Relaxed structures: Si

In pure Si, one Si atom in 54 was replaced by Mn, Ga or As. All runs used one cell of 54 atoms, in which the atoms and the lattice relaxed.

Mn substituting for Si in Si (Fd-3m), 1 in 54, spin-polarized, relaxed in PBE (GPAW):
{"group": "F-43m", "cell": {"a": 16.435}, "sites": [["Mn", "4a", 0, 0, 0], ["Si", "4c", 0.25, 0.25, 0.25], ["Si", "16e", 0.0833, 0.0833, 0.5833], ["Si", "16e", 0.084, 0.084, 0.916], ["Si", "16e", 0.1666, 0.1666, 0.3334], ["Si", "16e", 0.1666, 0.1666, 0.6666], ["Si", "24f", 0, 0, 0.3333], ["Si", "24g", 0.0834, 0.25, 0.75], ["Si", "48h", 0.0002, 0.1666, 0.1666], ["Si", "48h", 0.0833, 0.0833, 0.25]]}

Ga substituting for Si in Si (Fd-3m), 1 in 54, relaxed in PBE (GPAW):
{"group": "F-43m", "cell": {"a": 16.45}, "sites": [["Ga", "4a", 0, 0, 0], ["Si", "4c", 0.25, 0.25, 0.25], ["Si", "16e", 0.0833, 0.0833, 0.5833], ["Si", "16e", 0.0847, 0.0847, 0.9153], ["Si", "16e", 0.1666, 0.1666, 0.3334], ["Si", "16e", 0.1667, 0.1667, 0.6667], ["Si", "24f", 0, 0, 0.3332], ["Si", "24g", 0.083, 0.25, 0.75], ["Si", "48h", 0.0006, 0.1668, 0.8332], ["Si", "48h", 0.0833, 0.0833, 0.2497]]}

As substituting for Si in Si (Fd-3m), 1 in 54, relaxed in PBE (GPAW):
{"group": "F-43m", "cell": {"a": 16.431}, "sites": [["As", "4a", 0, 0, 0], ["Si", "4c", 0.25, 0.25, 0.25], ["Si", "16e", 0.0833, 0.0833, 0.5833], ["Si", "16e", 0.0862, 0.0862, 0.9138], ["Si", "16e", 0.1665, 0.1665, 0.6665], ["Si", "16e", 0.1667, 0.1667, 0.3333], ["Si", "24f", 0, 0, 0.3336], ["Si", "24g", 0.0838, 0.25, 0.75], ["Si", "48h", 0.0009, 0.1672, 0.1672], ["Si", "48h", 0.0833, 0.2496, 0.4167]]}
